Crystal record: Ga2As2Se3Te3 (P2/m)

Ga2As2Se3Te3 was built from Bi2Sb2Se3Te3 (P2/m; itself made from Bi2Te3 by substitution) by replacing Bi by Ga, then replacing Sb by As.

Structure relaxed by r2SCAN+D3(BJ) in a DFT program. Relaxed separately: the hybrid HSE06+D3(BJ) and rVV10.

Computing times, on virtual CPUs of a shared AMD EPYC server
Method | k-points | One run
r2SCAN+D3(BJ) | 5×8×3 | 1.7 min on 1 CPU
rVV10 | 5×8×3 | 65 s on 1 CPU
r2SCAN | 5×8×3 | 75 s on 1 CPU
HSE06+D3(BJ) | 5×8×3 | 1.9 min on 6 CPUs
One run is the wall time to compute the 10-atom cell from scratch, at fixed geometry with those k-points, plus any analysis of its bands, orbitals and charges, which differs between methods.

HSE06+D3(BJ): In tests on layered crystals, this functional made a layer's own lattice about 1% too small, and put the layers about 3% too close. HSE06+D3(BJ) tends to make a metal's bands too wide and its moments too large, so a GGA is often nearer to measurement. The density of states is a broadened average over interpolated bands, and can be 20% or more from the value at the Fermi level itself.

data_Ga2As2Se3Te3
_symmetry_space_group_name_H-M 'P2/m'
_symmetry_Int_Tables_number 10
_cell_length_a 6.697
_cell_length_b 3.896
_cell_length_c 9.783
_cell_angle_alpha 90
_cell_angle_beta 103.05
_cell_angle_gamma 90
loop_
_atom_site_label
_atom_site_fract_x
_atom_site_fract_y
_atom_site_fract_z
Se1 0.2848 0.5 0.3269
Se2 0.5 0.5 0
As1 0.3999 0 0.1828
Te1 0.2095 0 0.6483
Te2 0 0 0
Ga1 0.0929 0.5 0.805

At 0 K, rVV10 finds it unstable, with imaginary vibration at the zone centre (down to 77i cm⁻¹).

Property | r2SCAN+D3(BJ) | HSE06+D3(BJ) | rVV10
Formation energy (eV/atom) | −0.172 | −0.188 | −0.131
Volume per atom (Å³) | 24.87 | 23.30 | 26.26
Bulk modulus (GPa) | 36 | n/a | 39
Density of states at E_F (states/eV per atom) | 0.27 | 0.19 | 0.36
Shear modulus (GPa) | 21 | n/a | 16
Debye temperature from elasticity (K) | 212 | n/a | 190
Highest phonon at Γ (cm⁻¹) | n/a | n/a | 204

It has no band gap in r2SCAN+D3(BJ), and the states at the Fermi level are mainly Te p and Se p. It has none in HSE06+D3(BJ) either.